Relaxed structures: Ta5Al6

In Ta5Al6, a fraction x of the Ta atoms was replaced by W. Every composition used one cell of 11 atoms with 5 of these sites, and the atoms and the lattice relaxed.

Ta3W2Al6 (Cmmm), unstable to distortion according to a learned potential, relaxed in PBEsol (VASP):
{"group": "Cmmm", "cell": {"a": 4.419, "b": 28.378, "c": 2.761}, "sites": [["Al", "4i", 0, 0.2744, 0], ["Al", "4j", 0, 0.0911, 0.5], ["Al", "4j", 0, 0.4553, 0.5], ["Ta", "2a", 0, 0, 0], ["Ta", "4j", 0, 0.1859, 0.5], ["W", "4i", 0, 0.3676, 0]]}

Ta2W3Al6 (Amm2), unstable to distortion according to a learned potential, relaxed in PBEsol (VASP):
{"group": "Amm2", "cell": {"a": 2.733, "b": 4.402, "c": 28.317}, "sites": [["Al", "2a", 0, 0, 0.274], ["Al", "2a", 0, 0, 0.7263], ["Al", "2b", 0.5, 0, 0.0899], ["Al", "2b", 0.5, 0, 0.4569], ["Al", "2b", 0.5, 0, 0.5444], ["Al", "2b", 0.5, 0, 0.91], ["Ta", "2a", 0, 0, 0.3677], ["Ta", "2b", 0.5, 0, 0.1848], ["W", "2a", 0, 0, 0.0003], ["W", "2a", 0, 0, 0.6315], ["W", "2b", 0.5, 0, 0.8141]]}

TaW4Al6 (Amm2), unstable to distortion according to a learned potential, relaxed in PBEsol (VASP):
{"group": "Amm2", "cell": {"a": 2.71, "b": 4.404, "c": 28.097}, "sites": [["Al", "2a", 0, 0, 0.2725], ["Al", "2a", 0, 0, 0.7247], ["Al", "2b", 0.5, 0, 0.0909], ["Al", "2b", 0.5, 0, 0.4564], ["Al", "2b", 0.5, 0, 0.5449], ["Al", "2b", 0.5, 0, 0.9102], ["Ta", "2b", 0.5, 0, 0.8146], ["W", "2a", 0, 0, 0.0007], ["W", "2a", 0, 0, 0.3682], ["W", "2a", 0, 0, 0.6323], ["W", "2b", 0.5, 0, 0.1845]]}

W5Al6 (Cmmm), unstable to distortion according to a learned potential, relaxed in PBEsol (VASP):
{"group": "Cmmm", "cell": {"a": 4.402, "b": 27.921, "c": 2.686}, "sites": [["Al", "4i", 0, 0.2736, 0], ["Al", "4j", 0, 0.091, 0.5], ["Al", "4j", 0, 0.4553, 0.5], ["W", "2a", 0, 0, 0], ["W", "4i", 0, 0.3671, 0], ["W", "4j", 0, 0.1854, 0.5]]}
